Relaxed structures: SrAl2HfO6

In SrAl2HfO6, every Sr atom was replaced by Ca, Ba or Pb. Each began in the structure of SrAl2HfO6, and the atoms and the lattice relaxed within its symmetry.

CaAl2HfO6 (Imm2), held on the lattice of SrAl2HfO6, relaxed in PBE (VASP):
{"group": "Imm2", "cell": {"a": 5.377, "b": 7.509, "c": 5.25}, "sites": [["Al", "4d", 0, 0.2585, 0.5011], ["Ca", "2b", 0, 0.5, 0.0121], ["Hf", "2a", 0, 0, 0.9592], ["O", "2a", 0, 0, 0.3542], ["O", "2b", 0, 0.5, 0.5884], ["O", "8e", 0.2303, 0.1874, 0.771]]}
